Relaxed structures: Pd3In

The amount of Pt in Pd3In was varied, by putting it in place of one In atom in cells of 32 and 16 atoms. In each cell the atoms and the lattice relaxed.

Pt substituting for In in Pd3In (Pm-3m), 12.5% Pt, relaxed in r2SCAN (VASP):
{"group": "Pm-3m", "cell": {"a": 7.987}, "sites": [["In", "1b", 0.5, 0.5, 0.5], ["In", "3c", 0, 0.5, 0.5], ["In", "3d", 0, 0, 0.5], ["Pd", "12i", 0, 0.2479, 0.2479], ["Pd", "12j", 0.2495, 0.2495, 0.5], ["Pt", "1a", 0, 0, 0]]}

Pt substituting for In in Pd3In (Pm-3m), 12.5% Pt, relaxed in PBEsol (VASP):
{"group": "Pm-3m", "cell": {"a": 7.918}, "sites": [["In", "1b", 0.5, 0.5, 0.5], ["In", "3c", 0, 0.5, 0.5], ["In", "3d", 0, 0, 0.5], ["Pd", "12i", 0, 0.2475, 0.2475], ["Pd", "12j", 0.2494, 0.2494, 0.5], ["Pt", "1a", 0, 0, 0]]}

Pt substituting for In in Pd3In (Pm-3m), 12.5% Pt, relaxed in BEEF-vdW (VASP):
{"group": "Pm-3m", "cell": {"a": 8.123}, "sites": [["In", "1b", 0.5, 0.5, 0.5], ["In", "3c", 0, 0.5, 0.5], ["In", "3d", 0, 0, 0.5], ["Pd", "12i", 0, 0.2481, 0.2481], ["Pd", "12j", 0.2496, 0.2496, 0.5], ["Pt", "1a", 0, 0, 0]]}

Pt substituting for In in Pd3In (Pm-3m), 25% Pt, relaxed in r2SCAN (VASP):
{"group": "Im-3m", "cell": {"a": 7.962}, "sites": [["In", "6b", 0, 0, 0.5], ["Pd", "24h", 0, 0.2484, 0.2484], ["Pt", "2a", 0, 0, 0]]}

Pt substituting for In in Pd3In (Pm-3m), 25% Pt, relaxed in PBEsol (VASP):
{"group": "Im-3m", "cell": {"a": 7.892}, "sites": [["In", "6b", 0, 0, 0.5], ["Pd", "24h", 0, 0.2481, 0.2481], ["Pt", "2a", 0, 0, 0]]}

Pt substituting for In in Pd3In (Pm-3m), 25% Pt, relaxed in BEEF-vdW (VASP):
{"group": "Im-3m", "cell": {"a": 8.096}, "sites": [["In", "6b", 0, 0, 0.5], ["Pd", "24h", 0, 0.2485, 0.2485], ["Pt", "2a", 0, 0, 0]]}
